Relaxed structures: PdNiSi2

Films of PdNiSi2 with (100) faces were cut to different thicknesses. Each has the bulk's composition, and bare surfaces. Indices refer to the conventional cell of the ordered crystal (P21). The in-plane lattice was held at the bulk's, and all atoms relaxed.

PdNiSi2 (P21), relaxed in PBEsol (VASP):
{"group": "P2_1", "cell": {"a": 4.502, "b": 4.822, "c": 4.658, "beta": 92.34}, "sites": [["Ni", "2a", 0.1233, 0.3398, 0.8191], ["Pd", "2a", 0.389, 0.1444, 0.3316], ["Si", "2a", 0.0945, 0.8618, 0.6841], ["Si", "2a", 0.3721, 0.654, 0.1523]]}

The (100) surface of PdNiSi2 (P21), 4.5 Å film, relaxed in PBEsol (VASP):
8
Lattice="4.8218 0 0 0 4.6571 0 0 0 16.4779" pbc="T T F"
Si 1.932 0.33 6.927
Pd 2.896 2.609 6.923
Si 0.474 2.725 7.28
Ni 4.342 0.283 7.447
Ni 1.931 3.999 9.03
Si 2.885 1.556 9.198
Pd 0.485 1.673 9.555
Si 4.343 3.952 9.55

The (100) surface of PdNiSi2 (P21), 9.0 Å film, relaxed in PBEsol (VASP):
16
Lattice="4.8218 0 0 0 4.6571 0 0 0 20.9556" pbc="T T F"
Si 0.574 3.423 6.438
Pd 2.921 2.825 6.707
Si 1.922 0.675 7.133
Ni 4.227 0.443 7.81
Si 4.236 2.785 8.606
Ni 1.524 3.805 8.845
Si 3.158 0.428 9.884
Pd 0.726 1.374 10.125
Pd 3.137 2.72 10.83
Si 0.747 3.666 11.072
Ni 3.935 0.289 12.111
Si 1.825 1.31 12.35
Ni 1.816 3.651 13.146
Si 4.333 3.419 13.822
Pd 0.51 1.269 14.249
Si 2.985 0.671 14.518

The (100) surface of PdNiSi2 (P21), 13.4 Å film, relaxed in PBEsol (VASP):
24
Lattice="4.8218 0 0 0 4.6571 0 0 0 25.4333" pbc="T T F"
Si 0.585 3.392 6.45
Pd 2.934 2.81 6.698
Si 1.949 0.639 7.11
Ni 4.246 0.432 7.775
Si 4.225 2.779 8.606
Ni 1.55 3.744 8.848
Si 3.161 0.424 9.824
Pd 0.721 1.331 10.08
Pd 3.112 2.712 10.912
Si 0.739 3.669 11.004
Ni 3.993 0.375 12.214
Si 1.717 1.155 12.331
Si 4.128 2.752 13.103
Ni 1.582 3.532 13.219
Si 3.15 0.237 14.429
Pd 0.701 1.195 14.522
Pd 3.132 2.576 15.353
Si 0.75 3.482 15.609
Ni 3.961 0.162 16.585
Si 1.814 1.127 16.828
Ni 1.836 3.475 17.659
Si 4.359 3.268 18.324
Pd 0.524 1.097 18.735
Si 2.996 0.515 18.984
